Crystal record: TaCoCr (P3m1)

This crystal was derived from TaWMo (P3m1; itself made from W by substitution) by replacing W by Co, then replacing Mo by Cr.

How was it computed?
The geometry is from PBE (VASP, 500 eV cutoff) under symmetry constraints. Single-point runs followed with SCAN (VASP) and AM05 (Quantum ESPRESSO). Values from the machine-learned potential MACE-MPA-0 follow a separate relaxation.

Computing times, on virtual CPUs of a shared server
Method | k-points | One run
PBE (VASP) | 10×10×14 | not given
AM05 (Quantum ESPRESSO) | 10×10×14 | 6.6 min on 2 CPUs
SCAN (VASP) | 10×10×14 | not given
MACE-MPA-0 | n/a | under 1 s on 1 CPU
One run is the wall time to compute the 3-atom cell from scratch, at fixed geometry with those k-points, plus any analysis of its bands, orbitals and charges, which differs between methods.

The density of states is a broadened average over interpolated bands, and can be 20% or more from the value at the Fermi level itself. The Fermi velocity is from interpolated bands, which at times puts it 10 to 20% too low. Bulk TaCoCr was computed with parallel spins. At its relaxed geometry under PBE, the lower of two antiparallel starts ends about 105 meV per magnetic atom higher, and no other order was tried.

Where are the atoms?
The crystal is trigonal (P3m1). Its primitive cell in fractional coordinates:
a, b, c = 4.216, 4.216, 2.719 Å; α, β, γ = 90°, 90°, 120°
Cr 0.3333 0.6667 0.6745
Ta 0.6667 0.3333 0.3243
Co 0 0 0.0012

What does the calculation predict?
Formation energy (eV/atom): PBE gives 0.183, MACE-MPA-0 gives 0.150
Spin moment per atom (μB): PBE gives 1.03, SCAN gives 1.27, AM05 gives 0.97
Volume per atom (Å³): PBE gives 13.95, MACE-MPA-0 gives 13.63
Bulk modulus (GPa): MACE-MPA-0 gives 190
Density of states at E_F (states/eV per atom): PBE gives 0.88, SCAN gives 0.77, AM05 gives 0.98
Mean Fermi velocity (10⁵ m/s): PBE gives 2.7, SCAN gives 2.6, AM05 gives 2.5

It has no band gap in PBE, and the states at the Fermi level are mainly Cr d and Co d.

What is known of its stability?
At 0 K, MACE-MPA-0 finds no imaginary vibration in a supercell of 48 atoms. In PBE it is unstable against its elements.